Relaxed structures: Ti5Ni3

In Ti5Ni3, one Ti atom in 20 (14-fold site) was replaced by Sc or Mn. All runs used one cell of 32 atoms, in which the atoms and the lattice relaxed.

Ti5Ni3 (P4/mmm), relaxed in r2SCAN+rVV10:
{"group": "P4/mmm", "cell": {"a": 2.974, "c": 12.766}, "sites": [["Ni", "1b", 0, 0, 0.5], ["Ni", "2h", 0.5, 0.5, 0.1118], ["Ti", "1a", 0, 0, 0], ["Ti", "2g", 0, 0, 0.2379], ["Ti", "2h", 0.5, 0.5, 0.3806]]}

Ti5Ni3 (P4/mmm), relaxed in HSE06:
{"group": "P4/mmm", "cell": {"a": 2.955, "c": 13.041}, "sites": [["Ni", "1b", 0, 0, 0.5], ["Ni", "2h", 0.5, 0.5, 0.108], ["Ti", "1a", 0, 0, 0], ["Ti", "2g", 0, 0, 0.2388], ["Ti", "2h", 0.5, 0.5, 0.3802]]}

Ti5Ni3 (P4/mmm), relaxed in HISS:
{"group": "P4/mmm", "cell": {"a": 2.937, "c": 13.102}, "sites": [["Ni", "1b", 0, 0, 0.5], ["Ni", "2h", 0.5, 0.5, 0.1064], ["Ti", "1a", 0, 0, 0], ["Ti", "2g", 0, 0, 0.2381], ["Ti", "2h", 0.5, 0.5, 0.3798]]}

Sc substituting for Ti (14-fold site) in Ti5Ni3 (P4/mmm), 1 in 20, relaxed in r2SCAN:
{"group": "I4mm", "cell": {"a": 5.994, "c": 25.647}, "sites": [["Ni", "2a", 0, 0, 0.2526], ["Ni", "2a", 0, 0, 0.7516], ["Ni", "4b", 0, 0.5, 0.2522], ["Ni", "8c", 0.2299, 0.2299, 0.5528], ["Ni", "8c", 0.2356, 0.2356, 0.9433], ["Sc", "2a", 0, 0, 0.1152], ["Ti", "2a", 0, 0, 0.0014], ["Ti", "2a", 0, 0, 0.3811], ["Ti", "2a", 0, 0, 0.4944], ["Ti", "2a", 0, 0, 0.6194], ["Ti", "2a", 0, 0, 0.8808], ["Ti", "4b", 0, 0.5, 0.0002], ["Ti", "4b", 0, 0.5, 0.1193], ["Ti", "4b", 0, 0.5, 0.3818], ["Ti", "8c", 0.2493, 0.2493, 0.6922], ["Ti", "8c", 0.2493, 0.2493, 0.3109]]}

Sc substituting for Ti (14-fold site) in Ti5Ni3 (P4/mmm), 1 in 20, relaxed in PBEsol:
{"group": "I4mm", "cell": {"a": 5.972, "c": 25.256}, "sites": [["Ni", "2a", 0, 0, 0.2519], ["Ni", "2a", 0, 0, 0.7514], ["Ni", "4b", 0, 0.5, 0.2521], ["Ni", "8c", 0.2282, 0.2282, 0.5539], ["Ni", "8c", 0.2331, 0.2331, 0.9426], ["Sc", "2a", 0, 0, 0.1156], ["Ti", "2a", 0, 0, 0.0022], ["Ti", "2a", 0, 0, 0.3814], ["Ti", "2a", 0, 0, 0.4939], ["Ti", "2a", 0, 0, 0.62], ["Ti", "2a", 0, 0, 0.8802], ["Ti", "4b", 0, 0.5, 0.0001], ["Ti", "4b", 0, 0.5, 0.1193], ["Ti", "4b", 0, 0.5, 0.3817], ["Ti", "8c", 0.249, 0.249, 0.3108], ["Ti", "8c", 0.2492, 0.2492, 0.692]]}

Sc substituting for Ti (14-fold site) in Ti5Ni3 (P4/mmm), 1 in 20, relaxed in r2SCAN+rVV10:
{"group": "I4mm", "cell": {"a": 5.984, "c": 25.515}, "sites": [["Ni", "2a", 0, 0, 0.2523], ["Ni", "2a", 0, 0, 0.7516], ["Ni", "4b", 0, 0.5, 0.2522], ["Ni", "8c", 0.2301, 0.2301, 0.553], ["Ni", "8c", 0.2359, 0.2359, 0.9432], ["Sc", "2a", 0, 0, 0.1152], ["Ti", "2a", 0, 0, 0.0016], ["Ti", "2a", 0, 0, 0.3812], ["Ti", "2a", 0, 0, 0.4944], ["Ti", "2a", 0, 0, 0.6194], ["Ti", "2a", 0, 0, 0.8808], ["Ti", "4b", 0, 0.5, 0.0002], ["Ti", "4b", 0, 0.5, 0.1192], ["Ti", "4b", 0, 0.5, 0.3818], ["Ti", "8c", 0.2493, 0.2493, 0.6921], ["Ti", "8c", 0.2493, 0.2493, 0.3108]]}

Sc substituting for Ti (14-fold site) in Ti5Ni3 (P4/mmm), 1 in 20, relaxed in HSE06:
{"group": "I4mm", "cell": {"a": 5.932, "c": 26.215}, "sites": [["Ni", "2a", 0, 0, 0.254], ["Ni", "2a", 0, 0, 0.7523], ["Ni", "4b", 0, 0.5, 0.2524], ["Ni", "8c", 0.2354, 0.2354, 0.5503], ["Ni", "8c", 0.2419, 0.2419, 0.9441], ["Sc", "2a", 0, 0, 0.1151], ["Ti", "2a", 0, 0, 0.3803], ["Ti", "2a", 0, 0, 0.4955], ["Ti", "2a", 0, 0, 0.6195], ["Ti", "2a", 0, 0, 0.8808], ["Ti", "2a", 0, 0, 0.9996], ["Ti", "4b", 0, 0.5, 0.0001], ["Ti", "4b", 0, 0.5, 0.1208], ["Ti", "4b", 0, 0.5, 0.3813], ["Ti", "8c", 0.2495, 0.2495, 0.6924], ["Ti", "8c", 0.2499, 0.2499, 0.3115]]}

Sc substituting for Ti (14-fold site) in Ti5Ni3 (P4/mmm), 1 in 20, relaxed in HISS:
{"group": "I4mm", "cell": {"a": 5.906, "c": 26.25}, "sites": [["Ni", "2a", 0, 0, 0.2556], ["Ni", "2a", 0, 0, 0.7534], ["Ni", "4b", 0, 0.5, 0.2525], ["Ni", "8c", 0.2386, 0.2386, 0.5487], ["Ni", "8c", 0.2463, 0.2463, 0.944], ["Sc", "2a", 0, 0, 0.114], ["Ti", "2a", 0, 0, 0.3808], ["Ti", "2a", 0, 0, 0.4962], ["Ti", "2a", 0, 0, 0.6194], ["Ti", "2a", 0, 0, 0.8811], ["Ti", "2a", 0, 0, 0.9983], ["Ti", "4b", 0, 0.5, 0.121], ["Ti", "4b", 0, 0.5, 0.3818], ["Ti", "4b", 0, 0.5, 0.4999], ["Ti", "8c", 0.2498, 0.2498, 0.6927], ["Ti", "8c", 0.2499, 0.2499, 0.3123]]}

Mn substituting for Ti (14-fold site) in Ti5Ni3 (P4/mmm), 1 in 20, relaxed in r2SCAN:
{"group": "I4mm", "cell": {"a": 5.994, "c": 24.936}, "sites": [["Mn", "2a", 0, 0, 0.1297], ["Ni", "2a", 0, 0, 0.2482], ["Ni", "2a", 0, 0, 0.7469], ["Ni", "4b", 0, 0.5, 0.246], ["Ni", "8c", 0.2128, 0.2128, 0.0616], ["Ni", "8c", 0.2306, 0.2306, 0.4443], ["Ti", "2a", 0, 0, 0.3798], ["Ti", "2a", 0, 0, 0.5066], ["Ti", "2a", 0, 0, 0.6152], ["Ti", "2a", 0, 0, 0.8811], ["Ti", "2a", 0, 0, 0.9957], ["Ti", "4b", 0, 0.5, 0.003], ["Ti", "4b", 0, 0.5, 0.1157], ["Ti", "4b", 0, 0.5, 0.3818], ["Ti", "8c", 0.249, 0.249, 0.8084], ["Ti", "8c", 0.249, 0.249, 0.1866]]}

Mn substituting for Ti (14-fold site) in Ti5Ni3 (P4/mmm), 1 in 20, relaxed in PBEsol:
{"group": "I4mm", "cell": {"a": 5.956, "c": 24.726}, "sites": [["Mn", "2a", 0, 0, 0.1305], ["Ni", "2a", 0, 0, 0.2485], ["Ni", "2a", 0, 0, 0.7474], ["Ni", "4b", 0, 0.5, 0.2462], ["Ni", "8c", 0.213, 0.213, 0.0621], ["Ni", "8c", 0.2309, 0.2309, 0.4433], ["Ti", "2a", 0, 0, 0.3792], ["Ti", "2a", 0, 0, 0.5067], ["Ti", "2a", 0, 0, 0.6149], ["Ti", "2a", 0, 0, 0.8812], ["Ti", "2a", 0, 0, 0.9953], ["Ti", "4b", 0, 0.5, 0.0029], ["Ti", "4b", 0, 0.5, 0.1161], ["Ti", "4b", 0, 0.5, 0.3815], ["Ti", "8c", 0.2487, 0.2487, 0.8085], ["Ti", "8c", 0.2495, 0.2495, 0.1868]]}

Mn substituting for Ti (14-fold site) in Ti5Ni3 (P4/mmm), 1 in 20, relaxed in r2SCAN+rVV10:
{"group": "I4mm", "cell": {"a": 5.981, "c": 24.829}, "sites": [["Mn", "2a", 0, 0, 0.1298], ["Ni", "2a", 0, 0, 0.2481], ["Ni", "2a", 0, 0, 0.747], ["Ni", "4b", 0, 0.5, 0.246], ["Ni", "8c", 0.213, 0.213, 0.0616], ["Ni", "8c", 0.2308, 0.2308, 0.4443], ["Ti", "2a", 0, 0, 0.3799], ["Ti", "2a", 0, 0, 0.507], ["Ti", "2a", 0, 0, 0.6151], ["Ti", "2a", 0, 0, 0.8812], ["Ti", "2a", 0, 0, 0.9954], ["Ti", "4b", 0, 0.5, 0.003], ["Ti", "4b", 0, 0.5, 0.1157], ["Ti", "4b", 0, 0.5, 0.3818], ["Ti", "8c", 0.249, 0.249, 0.8084], ["Ti", "8c", 0.2492, 0.2492, 0.1866]]}

Mn substituting for Ti (14-fold site) in Ti5Ni3 (P4/mmm), 1 in 20, relaxed in HSE06:
{"group": "I4mm", "cell": {"a": 5.961, "c": 25.16}, "sites": [["Mn", "2a", 0, 0, 0.1323], ["Ni", "2a", 0, 0, 0.2472], ["Ni", "2a", 0, 0, 0.7463], ["Ni", "4b", 0, 0.5, 0.2466], ["Ni", "8c", 0.214, 0.214, 0.062], ["Ni", "8c", 0.2318, 0.2318, 0.4449], ["Ti", "2a", 0, 0, 0.3797], ["Ti", "2a", 0, 0, 0.5058], ["Ti", "2a", 0, 0, 0.616], ["Ti", "2a", 0, 0, 0.8805], ["Ti", "2a", 0, 0, 0.9976], ["Ti", "4b", 0, 0.5, 0.003], ["Ti", "4b", 0, 0.5, 0.1149], ["Ti", "4b", 0, 0.5, 0.3806], ["Ti", "8c", 0.2485, 0.2485, 0.1858], ["Ti", "8c", 0.2492, 0.2492, 0.8084]]}
